Relaxed structures: HfTaNb2N4

One point defect at a time was put into HfTaNb2N4: Hf vacancy; Nb-on-Hf antisite. The perfect cell has 32 atoms. Its lattice was held, and the atoms relaxed.

HfTaNb2N4 (Pmm2), relaxed in LDA (Quantum ESPRESSO):
{"group": "Pmm2", "cell": {"a": 2.967, "b": 5.453, "c": 5.143}, "sites": [["Hf", "1d", 0.5, 0.5, 0.8326], ["N", "2g", 0, 0.2439, 0.0035], ["N", "2h", 0.5, 0.2462, 0.4959], ["Nb", "1a", 0, 0, 0.6651], ["Nb", "1b", 0, 0.5, 0.3353], ["Ta", "1c", 0.5, 0, 0.1684]]}

A neutral Hf vacancy in HfTaNb2N4 (Pmm2), 32-atom cell, relaxed in LDA (Quantum ESPRESSO):
{"group": "Fmm2", "cell": {"a": 10.906, "b": 11.869, "c": 10.285}, "sites": [["Hf", "4a", 0, 0, 0.7103], ["Hf", "8c", 0, 0.2448, 0.2056], ["N", "8d", 0.1269, 0, 0.8763], ["N", "8d", 0.1279, 0, 0.3848], ["N", "16e", 0.1255, 0.2498, 0.8756], ["N", "16e", 0.1281, 0.1252, 0.6242], ["N", "16e", 0.1295, 0.1287, 0.1196], ["Nb", "8c", 0, 0.1211, 0.4572], ["Nb", "8c", 0, 0.1264, 0.9629], ["Nb", "16e", 0.2458, 0.1239, 0.2915], ["Ta", "8b", 0.25, 0.25, 0.0388], ["Ta", "8d", 0.2449, 0, 0.0431]]}

A neutral Nb-on-Hf antisite in HfTaNb2N4 (Pmm2), 32-atom cell, relaxed in LDA (Quantum ESPRESSO):
{"group": "Fmm2", "cell": {"a": 10.906, "b": 11.869, "c": 10.285}, "sites": [["Hf", "4a", 0, 0, 0.709], ["Hf", "8c", 0, 0.2486, 0.2084], ["N", "8d", 0.1259, 0, 0.3758], ["N", "8d", 0.1268, 0, 0.8776], ["N", "16e", 0.1267, 0.2499, 0.877], ["N", "16e", 0.1275, 0.124, 0.1236], ["N", "16e", 0.1277, 0.1253, 0.6229], ["Nb", "4a", 0, 0, 0.2098], ["Nb", "8c", 0, 0.1243, 0.4564], ["Nb", "8c", 0, 0.1252, 0.9589], ["Nb", "16e", 0.2497, 0.125, 0.7923], ["Ta", "8b", 0.25, 0.25, 0.0406], ["Ta", "8d", 0.2497, 0, 0.541]]}
